ScAuAg (P4/nmm)

The starting structure is a calculated one from the Open Quantum Materials Database.

Our DFT code relaxed the cell in r2SCAN, with our DFT code's soft PAW datasets, plane waves to 500 eV, Gaussian smearing of 0.1 eV. A copy was also relaxed with PBEsol (our DFT code) and the machine-learned potential PET-OMat-S.

Computing times, on virtual CPUs of a shared AMD EPYC server
Method | k-points | One run
r2SCAN (our DFT code) | 11×11×5 | 45 s on 1 CPU
r2SCAN (VASP) | 11×11×5 | not given
PBEsol (our DFT code) | 11×11×5 | 30 s on 1 CPU
mTASK (VASP) | 11×11×5 | not given
r2SCAN+SOC (our DFT code) | 11×11×5 | 96 s on 2 CPUs
HSE06 (our DFT code) | 10×10×5 | 2 min on 8 CPUs
PET-OMat-S | n/a | under 1 s on 1 CPU
One run is the wall time to compute the 6-atom cell from scratch, at fixed geometry with those k-points, plus any analysis of its bands, orbitals and charges, which differs between methods.

The density of states is a broadened average over interpolated bands, and can be 20% or more from the value at the Fermi level itself.

{"space_group": "P4/nmm (No. 129, origin choice 1)", "abc_angstrom": [3.548, 3.548, 8.818], "angles": [90, 90, 90], "sites": [["Sc", "2c", 0.5, 0, 0.2404], ["Ag", "2c", 0, 0.5, 0.4216], ["Au", "2c", 0, 0.5, 0.0927]]}

Property | Method and value
Formation energy (eV/atom) | r2SCAN gives −0.624, PBEsol gives −0.620, PET-OMat-S gives −0.594
Volume per atom (Å³) | r2SCAN gives 18.50, PBEsol gives 17.96, PET-OMat-S gives 18.89
Bulk modulus (GPa) | PBEsol gives 118, PET-OMat-S gives 97
Density of states at E_F (states/eV per atom) | r2SCAN gives 0.32, PBEsol gives 0.33
Shear modulus (GPa) | PBEsol gives 49, PET-OMat-S gives 42
Highest phonon at Γ (cm⁻¹) | PBEsol gives 233, PET-OMat-S gives 223

It has no band gap in r2SCAN. It has none in HSE06 either.

At 0 K, PBEsol finds no imaginary vibration at the zone centre.